Relaxed structures: NaAsSe2

In NaAsSe2, every Se atom was replaced by S or Te. Each began in the structure of NaAsSe2, and the atoms and the lattice relaxed within its symmetry.

NaAsSe2 (R-3m), relaxed in PBEsol (VASP):
{"group": "R-3m", "cell": {"a": 3.88, "c": 20.826}, "sites": [["As", "3b", 0, 0, 0.5], ["Na", "3a", 0, 0, 0], ["Se", "6c", 0, 0, 0.2387]]}

NaAsSe2 (R-3m), relaxed in mBEEF (VASP):
{"group": "R-3m", "cell": {"a": 3.895, "c": 20.798}, "sites": [["As", "3b", 0, 0, 0.5], ["Na", "3a", 0, 0, 0], ["Se", "6c", 0, 0, 0.2389]]}

NaAsSe2 (R-3m), relaxed in vdW-DF-cx (SIESTA):
{"group": "R-3m", "cell": {"a": 3.956, "c": 20.987}, "sites": [["As", "3b", 0, 0, 0.5], ["Na", "3a", 0, 0, 0], ["Se", "6c", 0, 0, 0.2403]]}

NaAsS2 (R-3m), unstable to distortion according to a learned potential, relaxed in r2SCAN (VASP):
{"group": "R-3m", "cell": {"a": 3.738, "c": 19.829}, "sites": [["As", "3b", 0, 0, 0.5], ["Na", "3a", 0, 0, 0], ["S", "6c", 0, 0, 0.2392]]}

NaAsS2 (R-3m), unstable to distortion according to a learned potential, relaxed in mBEEF (VASP):
{"group": "R-3m", "cell": {"a": 3.727, "c": 19.71}, "sites": [["As", "3b", 0, 0, 0.5], ["Na", "3a", 0, 0, 0], ["S", "6c", 0, 0, 0.2391]]}

NaAsS2 (R-3m), unstable to distortion according to a learned potential, relaxed in vdW-DF-cx (SIESTA):
{"group": "R-3m", "cell": {"a": 3.776, "c": 20.04}, "sites": [["As", "3b", 0, 0, 0.5], ["Na", "3a", 0, 0, 0], ["S", "6c", 0, 0, 0.2398]]}

NaAsTe2 (R-3m), relaxed in r2SCAN (VASP):
{"group": "R-3m", "cell": {"a": 4.196, "c": 22.548}, "sites": [["As", "3b", 0, 0, 0.5], ["Na", "3a", 0, 0, 0], ["Te", "6c", 0, 0, 0.2384]]}

NaAsTe2 (R-3m), relaxed in mBEEF (VASP):
{"group": "R-3m", "cell": {"a": 4.173, "c": 22.334}, "sites": [["As", "3b", 0, 0, 0.5], ["Na", "3a", 0, 0, 0], ["Te", "6c", 0, 0, 0.2375]]}

NaAsTe2 (R-3m), relaxed in vdW-DF-cx (SIESTA):
{"group": "R-3m", "cell": {"a": 4.219, "c": 22.651}, "sites": [["As", "3b", 0, 0, 0.5], ["Na", "3a", 0, 0, 0], ["Te", "6c", 0, 0, 0.2393]]}

NaAsS2 (R-3m), held on the lattice of NaAsSe2, relaxed in PBEsol (VASP):
{"group": "R-3m", "cell": {"a": 3.88, "c": 20.826}, "sites": [["As", "3b", 0, 0, 0.5], ["Na", "3a", 0, 0, 0], ["S", "6c", 0, 0, 0.2343]]}

NaAsS2 (R-3m), held on the lattice of NaAsSe2, relaxed in r2SCAN (VASP):
{"group": "R-3m", "cell": {"a": 3.911, "c": 20.799}, "sites": [["As", "3b", 0, 0, 0.5], ["Na", "3a", 0, 0, 0], ["S", "6c", 0, 0, 0.2352]]}

NaAsS2 (R-3m), held on the lattice of NaAsSe2, relaxed in mBEEF (VASP):
{"group": "R-3m", "cell": {"a": 3.895, "c": 20.798}, "sites": [["As", "3b", 0, 0, 0.5], ["Na", "3a", 0, 0, 0], ["S", "6c", 0, 0, 0.2352]]}

NaAsS2 (R-3m), held on the lattice of NaAsSe2, relaxed in vdW-DF-cx (SIESTA):
{"group": "R-3m", "cell": {"a": 3.956, "c": 20.987}, "sites": [["As", "3b", 0, 0, 0.5], ["Na", "3a", 0, 0, 0], ["S", "6c", 0, 0, 0.2357]]}
